Relaxed structures: Fe2Si

In Fe2Si, the spins of the Fe atoms were started parallel, alternating in sign from one plane of Fe to the next, or absent. The atoms, the lattice and the sizes of the moments relaxed in each state.

Fe2Si (P-3m1), spins ferromagnetic, relaxed in PBEsol (VASP):
{"group": "P-3m1", "cell": {"a": 3.885, "c": 4.777}, "sites": [["Fe", "1a", 0, 0, 0], ["Fe", "1b", 0, 0, 0.5], ["Fe", "2d", "1/3", "2/3", 0.177], ["Si", "2d", "1/3", "2/3", 0.6796]]}

Fe2Si (P-3m1), spins ferromagnetic, relaxed in LDA (our DFT code):
{"group": "P-3m1", "cell": {"a": 3.847, "c": 4.729}, "sites": [["Fe", "1a", 0, 0, 0], ["Fe", "1b", 0, 0, 0.5], ["Fe", "2d", "1/3", "2/3", 0.1774], ["Si", "2d", "1/3", "2/3", 0.6804]]}

Fe2Si (P-3m1), no spin, relaxed in PBEsol (VASP):
{"group": "P-3m1", "cell": {"a": 3.861, "c": 4.754}, "sites": [["Fe", "1a", 0, 0, 0], ["Fe", "1b", 0, 0, 0.5], ["Fe", "2d", "1/3", "2/3", 0.1776], ["Si", "2d", "1/3", "2/3", 0.6837]]}

Fe2Si (P-3m1), no spin, relaxed in LDA (our DFT code):
{"group": "P-3m1", "cell": {"a": 3.826, "c": 4.714}, "sites": [["Fe", "1a", 0, 0, 0], ["Fe", "1b", 0, 0, 0.5], ["Fe", "2d", "1/3", "2/3", 0.1781], ["Si", "2d", "1/3", "2/3", 0.6841]]}

Fe2Si (P-3m1), no spin, relaxed in r2SCAN (our DFT code):
{"group": "P-3m1", "cell": {"a": 3.863, "c": 4.75}, "sites": [["Fe", "1a", 0, 0, 0], ["Fe", "1b", 0, 0, 0.5], ["Fe", "2d", "1/3", "2/3", 0.1731], ["Si", "2d", "1/3", "2/3", 0.681]]}
